Relaxed structures: As2S3

In As2S3, every As atom was replaced by P, Sb or Bi. Each began in the structure of As2S3, and the atoms and the lattice relaxed within its symmetry.

As2S3 (P-1), relaxed in LDA (CP2K):
{"group": "P-1", "cell": {"a": 5.803, "b": 8.184, "c": 9.675, "alpha": 79.29, "beta": 79.83, "gamma": 89.28}, "sites": [["As", "2i", 0.0556, 0.1319, 0.3441], ["As", "2i", 0.1655, 0.812, 0.159], ["As", "2i", 0.3951, 0.3717, 0.6702], ["As", "2i", 0.4104, 0.6985, 0.8365], ["S", "2i", 0.0552, 0.2784, 0.6198], ["S", "2i", 0.0669, 0.0841, 0.1173], ["S", "2i", 0.2359, 0.3883, 0.2619], ["S", "2i", 0.2735, 0.4299, 0.8946], ["S", "2i", 0.3148, 0.7716, 0.614], ["S", "2i", 0.4788, 0.8877, 0.2437]]}

P2S3 (P-1), relaxed in rVV10 (our DFT code):
{"group": "P-1", "cell": {"a": 5.623, "b": 8.72, "c": 10.218, "alpha": 76.57, "beta": 74.46, "gamma": 89.97}, "sites": [["P", "2i", 0.0698, 0.1336, 0.3233], ["P", "2i", 0.1951, 0.8255, 0.17], ["P", "2i", 0.3617, 0.6753, 0.8291], ["P", "2i", 0.3844, 0.3658, 0.6774], ["S", "2i", 0.0638, 0.2864, 0.627], ["S", "2i", 0.1124, 0.0709, 0.1232], ["S", "2i", 0.2325, 0.4301, 0.8768], ["S", "2i", 0.2551, 0.3698, 0.2481], ["S", "2i", 0.3001, 0.7869, 0.6262], ["S", "2i", 0.4958, 0.1296, 0.7536]]}

P2S3 (P-1), relaxed in r2SCAN+D3(BJ) (our DFT code):
{"group": "P-1", "cell": {"a": 5.547, "b": 8.644, "c": 10.267, "alpha": 76.39, "beta": 74.42, "gamma": 89.99}, "sites": [["P", "2i", 0.0717, 0.1336, 0.32], ["P", "2i", 0.1901, 0.8251, 0.1734], ["P", "2i", 0.359, 0.6752, 0.8262], ["P", "2i", 0.3859, 0.3661, 0.6802], ["S", "2i", 0.0691, 0.2868, 0.6282], ["S", "2i", 0.1093, 0.0692, 0.126], ["S", "2i", 0.2306, 0.4312, 0.8739], ["S", "2i", 0.257, 0.3683, 0.2461], ["S", "2i", 0.2969, 0.7871, 0.6279], ["S", "2i", 0.4975, 0.1315, 0.7545]]}

P2S3 (P-1), relaxed in LDA (CP2K):
{"group": "P-1", "cell": {"a": 5.481, "b": 8.423, "c": 9.833, "alpha": 76.44, "beta": 73.85, "gamma": 89.98}, "sites": [["P", "2i", 0.0729, 0.135, 0.3243], ["P", "2i", 0.1956, 0.8263, 0.1687], ["P", "2i", 0.3546, 0.6757, 0.8287], ["P", "2i", 0.3847, 0.3631, 0.6766], ["S", "2i", 0.0655, 0.2829, 0.6213], ["S", "2i", 0.1114, 0.076, 0.1187], ["S", "2i", 0.2172, 0.4266, 0.8802], ["S", "2i", 0.2598, 0.3766, 0.2467], ["S", "2i", 0.3019, 0.7854, 0.6193], ["S", "2i", 0.4922, 0.1219, 0.757]]}

Sb2S3 (P-1), relaxed in rVV10 (our DFT code):
{"group": "P-1", "cell": {"a": 6.357, "b": 8.729, "c": 10.606, "alpha": 80.28, "beta": 80.3, "gamma": 89.55}, "sites": [["S", "2i", 0.0439, 0.0945, 0.1209], ["S", "2i", 0.0689, 0.2673, 0.6221], ["S", "2i", 0.2171, 0.4047, 0.2574], ["S", "2i", 0.2885, 0.4222, 0.8912], ["S", "2i", 0.3392, 0.7611, 0.617], ["S", "2i", 0.457, 0.8996, 0.2449], ["Sb", "2i", 0.0336, 0.1449, 0.3494], ["Sb", "2i", 0.1466, 0.8161, 0.1547], ["Sb", "2i", 0.417, 0.3643, 0.6638], ["Sb", "2i", 0.4352, 0.6945, 0.8431]]}

Sb2S3 (P-1), relaxed in r2SCAN+D3(BJ) (our DFT code):
{"group": "P-1", "cell": {"a": 6.216, "b": 8.832, "c": 10.515, "alpha": 79.69, "beta": 81.74, "gamma": 89.12}, "sites": [["S", "2i", 0.0397, 0.269, 0.6255], ["S", "2i", 0.0625, 0.0911, 0.1231], ["S", "2i", 0.2342, 0.3934, 0.2636], ["S", "2i", 0.2752, 0.4295, 0.8855], ["S", "2i", 0.309, 0.7673, 0.6162], ["S", "2i", 0.4876, 0.8919, 0.2397], ["Sb", "2i", 0.0632, 0.1382, 0.3485], ["Sb", "2i", 0.1647, 0.82, 0.1545], ["Sb", "2i", 0.3884, 0.3652, 0.6659], ["Sb", "2i", 0.4161, 0.6945, 0.8364]]}

Sb2S3 (P-1), relaxed in LDA (CP2K):
{"group": "P-1", "cell": {"a": 6.277, "b": 8.176, "c": 10.131, "alpha": 80.48, "beta": 84.3, "gamma": 88.88}, "sites": [["S", "2i", 0.0393, 0.0945, 0.1224], ["S", "2i", 0.0403, 0.2875, 0.6154], ["S", "2i", 0.2448, 0.4059, 0.2568], ["S", "2i", 0.2887, 0.4258, 0.8955], ["S", "2i", 0.3102, 0.7623, 0.617], ["S", "2i", 0.4599, 0.8997, 0.2501], ["Sb", "2i", 0.0624, 0.1389, 0.3583], ["Sb", "2i", 0.1492, 0.8012, 0.156], ["Sb", "2i", 0.396, 0.3824, 0.659], ["Sb", "2i", 0.4284, 0.715, 0.8508]]}

Bi2S3 (C2/c), relaxed in rVV10 (our DFT code):
{"group": "C2/c", "cell": {"a": 12.538, "b": 7.181, "c": 7.579, "beta": 123.28}, "sites": [["Bi", "8f", 0.1014, 0.2488, 0.0554], ["S", "4e", 0, 0.4522, 0.25], ["S", "8f", 0.1459, 0.1048, 0.7463]]}

Bi2S3 (started in C2/c), relaxed in r2SCAN+D3(BJ) (our DFT code):
{"group": "P-1", "cell": {"a": 7.068, "b": 7.153, "c": 7.454, "alpha": 61.43, "beta": 61.7, "gamma": 60.4}, "sites": [["Bi", "2i", 0.149, 0.648, 0.051], ["Bi", "2i", 0.348, 0.852, 0.449], ["S", "2i", 0.0377, 0.9569, 0.2548], ["S", "2i", 0.2505, 0.4568, 0.7549], ["S", "2i", 0.452, 0.25, 0.25]]}

Bi2S3 (started in C2/c), relaxed in LDA (CP2K):
{"group": "P-1", "cell": {"a": 7.024, "b": 7.14, "c": 7.369, "alpha": 118.91, "beta": 90.01, "gamma": 119.44}, "sites": [["Bi", "2i", 0.1491, 0.2952, 0.9426], ["Bi", "2i", 0.354, 0.7049, 0.5575], ["S", "2i", 0.0458, 0.5001, 0.75], ["S", "2i", 0.2474, 0.2161, 0.2579], ["S", "2i", 0.4687, 0.2162, 0.7579]]}

P2S3 (P-1), held on the lattice of As2S3, relaxed in rVV10 (our DFT code):
{"group": "P-1", "cell": {"a": 5.887, "b": 8.812, "c": 10.198, "alpha": 78.44, "beta": 76.76, "gamma": 89.74}, "sites": [["P", "2i", 0.0858, 0.1397, 0.322], ["P", "2i", 0.1945, 0.8289, 0.1679], ["P", "2i", 0.3614, 0.6767, 0.8252], ["P", "2i", 0.3669, 0.3568, 0.6833], ["S", "2i", 0.0556, 0.2725, 0.637], ["S", "2i", 0.1184, 0.0723, 0.1233], ["S", "2i", 0.2454, 0.4343, 0.8778], ["S", "2i", 0.2623, 0.7738, 0.6307], ["S", "2i", 0.2755, 0.367, 0.2584], ["S", "2i", 0.4982, 0.8705, 0.246]]}

P2S3 (P-1), held on the lattice of As2S3, relaxed in r2SCAN+D3(BJ) (our DFT code):
{"group": "P-1", "cell": {"a": 5.761, "b": 8.813, "c": 10.278, "alpha": 77.87, "beta": 76.13, "gamma": 89.89}, "sites": [["P", "2i", 0.0889, 0.1408, 0.3183], ["P", "2i", 0.1917, 0.831, 0.1717], ["P", "2i", 0.3526, 0.6725, 0.8239], ["P", "2i", 0.3702, 0.3563, 0.6849], ["S", "2i", 0.0609, 0.2726, 0.6369], ["S", "2i", 0.1186, 0.0712, 0.1266], ["S", "2i", 0.2379, 0.4327, 0.8736], ["S", "2i", 0.2615, 0.7745, 0.6331], ["S", "2i", 0.2778, 0.3661, 0.2532], ["S", "2i", 0.5, 0.8688, 0.2451]]}

P2S3 (P-1), held on the lattice of As2S3, relaxed in LDA (CP2K):
{"group": "P-1", "cell": {"a": 5.803, "b": 8.185, "c": 9.682, "alpha": 79.3, "beta": 79.82, "gamma": 89.33}, "sites": [["P", "2i", 0.0755, 0.1325, 0.329], ["P", "2i", 0.1785, 0.8206, 0.1628], ["P", "2i", 0.3665, 0.359, 0.6873], ["P", "2i", 0.3924, 0.6951, 0.8176], ["S", "2i", 0.053, 0.2726, 0.6368], ["S", "2i", 0.0893, 0.0765, 0.1196], ["S", "2i", 0.2635, 0.3691, 0.2733], ["S", "2i", 0.2642, 0.4447, 0.8852], ["S", "2i", 0.2684, 0.7776, 0.6194], ["S", "2i", 0.4886, 0.8781, 0.2367]]}
